Relaxed structures: Pb2CdSnTe4

In Pb2CdSnTe4, every Cd atom was replaced by Mg, Zn or Hg. Each began in the structure of Pb2CdSnTe4, and the atoms and the lattice relaxed within its symmetry.

Pb2CdSnTe4 (R3m), relaxed in PBEsol (VASP):
{"group": "R3m", "cell": {"a": 4.465, "c": 43.342}, "sites": [["Cd", "3a", 0, 0, 0.376], ["Pb", "3a", 0, 0, 0.6278], ["Pb", "3a", 0, 0, 0.8737], ["Sn", "3a", 0, 0, 0.1219], ["Te", "3a", 0, 0, 0.0061], ["Te", "3a", 0, 0, 0.2511], ["Te", "3a", 0, 0, 0.4964], ["Te", "3a", 0, 0, 0.747]]}

Pb2MgSnTe4 (R3m), held on the lattice of Pb2CdSnTe4, relaxed in PBEsol (VASP):
{"group": "R3m", "cell": {"a": 4.463, "c": 43.313}, "sites": [["Mg", "3a", 0, 0, 0.3758], ["Pb", "3a", 0, 0, 0.6281], ["Pb", "3a", 0, 0, 0.8738], ["Sn", "3a", 0, 0, 0.1218], ["Te", "3a", 0, 0, 0.0069], ["Te", "3a", 0, 0, 0.2513], ["Te", "3a", 0, 0, 0.4964], ["Te", "3a", 0, 0, 0.7459]]}
